Relaxed structures from a DFT study of interstitial C in TiO2 (I41/amd)

They can include metastable forms and reference structures, such as a clean host or a free molecule. Learned potentials proposed many of the starting structures, and made any amorphous part.

A periodic cell (CO48Ti24, charge +3, net moment 1 μB), relaxed in DD-RSH-CAM:
73
Lattice="0 0 9.58 -7.5551 7.5551 0 -9.4438 -1.8888 4.79" pbc="T T T"
Ti -7.468 6.624 1.159
Ti -3.73 2.901 1.267
O -9.405 6.683 1.6
O -5.628 2.903 1.674
O -7.59 6.617 3.142
O -11.425 6.727 3.107
O -7.538 2.881 3.2
O -3.739 2.89 3.206
Ti -9.374 2.863 3.635
Ti -5.63 2.9 3.636
Ti -9.402 6.622 3.621
Ti -5.662 -0.894 3.8
O -9.404 0.974 4.032
O -9.492 4.744 4
O -5.658 4.764 4.02
O -5.657 1.021 4.094
O -1.885 0.954 4.051
O -13.178 4.772 4.087
O -9.41 -0.905 5.554
O -5.676 -0.884 5.63
O -13.21 2.886 5.621
O -9.45 2.857 5.555
O -5.533 2.923 5.613
O -9.416 6.609 5.562
Ti -1.932 0.885 6.019
Ti -9.4 0.962 6.016
Ti -5.661 1.091 6.036
Ti -9.476 4.717 6.008
Ti -5.827 4.817 5.964
Ti -13.202 4.793 6.09
O -7.524 1.037 6.435
O -7.543 4.685 6.384
O -15.119 4.766 6.401
O -11.311 4.766 6.386
O -3.758 0.944 6.469
O -11.304 0.977 6.45
O -5.511 4.732 7.856
O -9.319 4.752 7.945
O -1.852 0.944 7.996
O -9.412 0.958 7.973
O -5.636 0.979 7.99
O -13.285 4.758 7.98
Ti -11.297 0.95 8.385
Ti -7.523 0.967 8.406
Ti -3.773 0.987 8.403
Ti -11.287 4.747 8.352
Ti -7.531 4.733 8.409
Ti -15.151 4.766 8.376
O -7.563 -0.908 8.803
O -7.477 2.853 8.844
O -7.444 6.642 8.799
O -11.241 2.834 8.911
O -3.74 2.862 8.874
O -11.276 6.671 8.914
O -7.539 4.745 10.345
O -15.395 4.772 10.304
O -11.39 0.9 10.414
O -7.431 0.941 10.38
O -3.838 1.039 10.44
O -11.382 4.746 10.627
Ti -7.736 -0.932 10.754
Ti -3.569 -0.696 10.805
Ti -11.085 2.621 10.795
Ti -7.431 2.835 10.78
C -12.653 4.751 10.844
O -13.174 3.61 10.948
O -13.171 5.894 10.936
O -9.469 -0.851 11.212
O -9.36 2.781 11.198
O -7.423 -0.871 12.646
O -11.403 2.79 12.671
Ti -9.442 -0.892 13.208
Ti -13.192 2.879 13.353

A periodic cell (CO48Ti24, net moment 2 μB), relaxed in DD-RSH-CAM:
73
Lattice="0 0 9.58 -7.5551 7.5551 0 -9.4438 -1.8888 4.79" pbc="T T T"
Ti -3.765 2.802 1.246
Ti -7.541 6.542 1.285
O -5.667 2.774 1.675
O -9.447 6.563 1.665
O -7.574 2.837 3.198
O -3.789 2.805 3.226
O -11.341 6.616 3.199
O -7.545 6.601 3.204
Ti -5.672 -0.978 3.628
Ti -5.654 2.79 3.623
Ti -9.444 3.093 3.593
Ti -9.463 6.693 3.612
C -9.381 0.904 3.983
O -5.666 4.678 4.049
O -9.421 4.816 4.045
O -5.702 0.907 4.056
O -1.887 0.952 4.051
O -13.207 4.689 4.055
O -9.44 -1.079 5.565
O -5.653 -0.98 5.593
O -13.222 2.803 5.595
O -5.653 2.795 5.595
O -9.447 2.896 5.562
O -9.502 6.61 5.588
Ti -9.42 0.899 6.034
Ti -5.649 0.909 6.034
Ti -1.869 0.915 6.031
Ti -13.209 4.689 6.019
Ti -5.63 4.674 6.02
Ti -9.435 4.718 6.071
O -11.375 0.926 6.482
O -7.485 0.905 6.488
O -3.753 0.943 6.463
O -15.091 4.673 6.463
O -11.331 4.714 6.461
O -7.531 4.702 6.455
O -9.431 0.907 8.03
O -5.628 0.898 8.02
O -1.847 0.874 7.989
O -5.638 4.641 7.989
O -13.21 4.685 7.992
O -9.431 4.656 7.992
Ti -7.547 0.866 8.418
Ti -3.77 0.921 8.418
Ti -11.316 0.959 8.41
Ti -7.517 4.571 8.401
Ti -15.083 4.662 8.422
Ti -11.338 4.717 8.42
O -7.526 -0.999 8.846
O -11.327 2.821 8.844
O -7.525 2.759 8.842
O -3.714 2.806 8.847
O -7.548 6.446 8.835
O -11.298 6.588 8.839
O -11.277 0.934 10.399
O -7.597 0.889 10.401
O -3.775 0.914 10.384
O -15.034 4.658 10.375
O -11.4 4.719 10.372
O -7.48 4.655 10.381
Ti -7.558 -1.005 10.798
Ti -11.303 2.824 10.798
Ti -7.555 2.799 10.826
Ti -11.342 6.587 10.81
O -9.427 -1.22 11.163
O -5.669 -0.957 11.25
O -9.441 3.055 11.159
O -13.197 2.787 11.25
O -9.435 0.926 12.388
O -7.567 -1.037 12.78
O -11.301 2.849 12.782
Ti -9.433 -1.278 13.167
Ti -13.199 2.798 13.208

A periodic cell (CO48Ti24, charge +1, net moment 1 μB), relaxed in HSE06:
73
Lattice="0 0 9.58 -7.5551 7.5551 0 -9.4438 -1.8888 4.79" pbc="T T T"
Ti -3.692 2.829 1.161
Ti -7.766 6.614 1.209
O -5.589 2.689 1.629
O -9.588 7.025 1.707
O -7.609 2.711 3.095
O -7.648 6.546 3.148
O -3.764 2.856 3.193
O -11.39 6.537 3.188
Ti -5.694 -0.97 3.597
Ti -5.609 2.816 3.622
Ti -9.523 6.682 3.618
Ti -9.404 2.871 3.749
O -9.437 0.911 4.01
O -5.669 0.918 4.005
O -13.209 4.686 3.993
O -9.446 4.748 4.012
O -5.747 4.681 3.975
O -1.925 0.992 4.064
O -13.281 2.812 5.546
O -9.477 -0.955 5.569
O -5.712 -0.96 5.566
O -9.475 2.834 5.565
O -5.681 2.81 5.552
O -9.504 6.647 5.595
Ti -9.448 0.88 5.954
Ti -5.653 0.899 5.975
Ti -1.873 1.011 6.009
Ti -13.318 4.696 5.976
Ti -5.764 4.681 5.962
Ti -9.54 4.808 5.995
O -11.331 0.934 6.401
O -7.575 0.941 6.392
O -3.783 1.013 6.377
O -15.174 4.747 6.39
O -11.398 4.75 6.358
O -7.58 4.712 6.376
O -9.456 0.936 7.946
O -5.676 0.895 7.937
O -13.276 4.677 7.929
O -9.534 4.678 7.902
O -5.599 4.662 7.924
O -1.895 0.931 7.967
Ti -7.582 0.894 8.32
Ti -15.166 4.703 8.292
Ti -7.584 4.683 8.338
Ti -11.375 4.763 8.338
Ti -3.789 0.946 8.351
Ti -11.314 0.992 8.416
O -7.594 -1.004 8.779
O -3.666 2.849 8.772
O -11.364 2.868 8.779
O -7.605 6.547 8.846
O -11.329 6.63 8.768
O -7.488 2.744 8.855
O -3.89 0.975 10.29
O -15.115 4.661 10.343
O -11.413 4.796 10.333
O -7.669 0.811 10.369
O -11.182 1.016 10.376
O -7.285 4.589 10.555
C -8.598 4.652 10.601
Ti -11.465 2.929 10.737
Ti -7.579 -1.098 10.783
Ti -7.321 2.505 10.781
O -9.185 3.516 10.825
Ti -11.394 6.671 10.77
O -13.209 2.834 11.137
O -9.457 -1.022 11.209
O -5.71 -0.9 11.2
O -11.159 2.837 12.599
O -7.583 -1.045 12.759
Ti -13.25 2.821 13.147
Ti -9.454 -0.986 13.181
